Os2O5 (C2/m)

Os2O5 was modelled from Ru2O5 (P-1) by replacing Ru by Os.

How was it computed?
PBEsol: plane-wave DFT (our DFT code), gave the structure
HSE06: hybrid DFT (our DFT code), relaxed for itself
PET-OMat-S: machine-learned potential, relaxed for itself
TM: meta-GGA DFT (VASP), relaxed for itself

Computing times, on virtual CPUs of a shared AMD EPYC server
Method | k-points | One run
PBEsol (our DFT code) | 11×11×11 | 68 s on 1 CPU
TM (VASP) | 11×11×11 | not given
r2SCAN (our DFT code) | 11×11×11 | 63 s on 1 CPU
HSE03 (our DFT code) | 9×9×9 | 93 s on 8 CPUs
HSE06 (our DFT code) | 9×9×9 | 54 s on 8 CPUs
RPA@r2SCAN (VASP) | n/a | not given
PET-OMat-S | n/a | 1.1 s on 1 CPU
One run is the wall time to compute the 7-atom cell from scratch, at fixed geometry with those k-points, plus any analysis of its bands, orbitals and charges, which differs between methods. The RPA's time for a cell covers about twenty starts of its program, on the primitive cell and several k-meshes, which count as one run.

HSE06 tends to make a metal's bands too wide and its moments too large, so a GGA is often nearer to measurement. TM is Tao and Mo's meta-GGA, which comes from an expansion of the density matrix. The density of states is a broadened average over interpolated bands, and can be 20% or more from the value at the Fermi level itself.

What does the calculation predict?
Property | PBEsol | HSE06 | PET-OMat-S | TM
Formation energy (eV/atom) | −0.930 | −0.696 | n/a | −0.771
Volume per atom (Å³) | 12.87 | 12.65 | 13.37 | 13.00
Bulk modulus (GPa) | 142 | n/a | 110 | n/a
Density of states at E_F (states/eV per atom) | 0.36 | 0.15 | n/a | 0.37
Shear modulus (GPa) | 54 | n/a | 47 | n/a
Debye temperature from elasticity (K) | 359 | n/a | 338 | n/a
Highest phonon at Γ (cm⁻¹) | 867 | n/a | 848 | n/a

It has no band gap in PBEsol, and the states at the Fermi level are mainly Os d and O p. It has none in HSE03 or HSE06 either.

What is known of its stability?
At 0 K, PBEsol finds no imaginary vibration at the zone centre. The RPA's numerical error is about 5 meV per atom in a crystal with a clear gap and 15 in one without, or at times three times that, so it doesn't resolve smaller differences. In RPA@r2SCAN (VASP), at the PBEsol geometry and so with some strain energy, this crystal's formation energy from the elements is −0.775 eV/atom.

Where are the atoms?
Monoclinic, C2/m (No. 12), with a = 9.498 Å, b = 3.868 Å, c = 6.076 Å, β = 126.2°
O 2a (0, 0, 0), 4i (0.349, 0, 0.121), 4i (0.134, 0, 0.539)
Os 4i (0.092, 0, 0.806)